Relaxed structures: Nb4Mn3Fe

Biaxial strain was applied to Nb4Mn3Fe in the (010) plane. Positive strain is tensile. Indices refer to the conventional cell of the ordered crystal (Pmmm). On the cubic axes of the simpler crystal in which Mn and Fe aren't told apart, (010) is of the type {110}. The atoms and the rest of the lattice relaxed, so that the only stress is the imposed one.

Nb4Mn3Fe (Pmmm), -1.6% biaxial strain in the (010) plane, spin-polarized, relaxed in PBEsol (VASP):
{"group": "Pmmm", "cell": {"a": 2.983, "b": 4.352, "c": 8.396}, "sites": [["Fe", "1h", 0.5, 0.5, 0.5], ["Mn", "1f", 0.5, 0.5, 0], ["Mn", "2s", 0.5, 0, 0.2507], ["Nb", "1a", 0, 0, 0], ["Nb", "1c", 0, 0, 0.5], ["Nb", "2r", 0, 0.5, 0.2489]]}

Nb4Mn3Fe (Pmmm), -0.8% biaxial strain in the (010) plane, spin-polarized, relaxed in PBEsol (VASP):
{"group": "Pmmm", "cell": {"a": 3.007, "b": 4.315, "c": 8.464}, "sites": [["Fe", "1h", 0.5, 0.5, 0.5], ["Mn", "1f", 0.5, 0.5, 0], ["Mn", "2s", 0.5, 0, 0.251], ["Nb", "1a", 0, 0, 0], ["Nb", "1c", 0, 0, 0.5], ["Nb", "2r", 0, 0.5, 0.2489]]}

Nb4Mn3Fe (Pmmm), +0.8% biaxial strain in the (010) plane, spin-polarized, relaxed in PBEsol (VASP):
{"group": "Pmmm", "cell": {"a": 3.056, "b": 4.241, "c": 8.601}, "sites": [["Fe", "1h", 0.5, 0.5, 0.5], ["Mn", "1f", 0.5, 0.5, 0], ["Mn", "2s", 0.5, 0, 0.2515], ["Nb", "1a", 0, 0, 0], ["Nb", "1c", 0, 0, 0.5], ["Nb", "2r", 0, 0.5, 0.2491]]}

Nb4Mn3Fe (Pmmm), +1.6% biaxial strain in the (010) plane, spin-polarized, relaxed in PBEsol (VASP):
{"group": "Pmmm", "cell": {"a": 3.08, "b": 4.205, "c": 8.669}, "sites": [["Fe", "1h", 0.5, 0.5, 0.5], ["Mn", "1f", 0.5, 0.5, 0], ["Mn", "2s", 0.5, 0, 0.2517], ["Nb", "1a", 0, 0, 0], ["Nb", "1c", 0, 0, 0.5], ["Nb", "2r", 0, 0.5, 0.2491]]}

Nb4Mn3Fe (Pmmm), +1.6% biaxial strain in the (010) plane, other dimensions held, spin-polarized, relaxed in PBEsol (VASP):
{"group": "Pmmm", "cell": {"a": 3.08, "b": 4.278, "c": 8.669}, "sites": [["Fe", "1h", 0.5, 0.5, 0.5], ["Mn", "1f", 0.5, 0.5, 0], ["Mn", "2s", 0.5, 0, 0.2511], ["Nb", "1a", 0, 0, 0], ["Nb", "1c", 0, 0, 0.5], ["Nb", "2r", 0, 0.5, 0.2491]]}
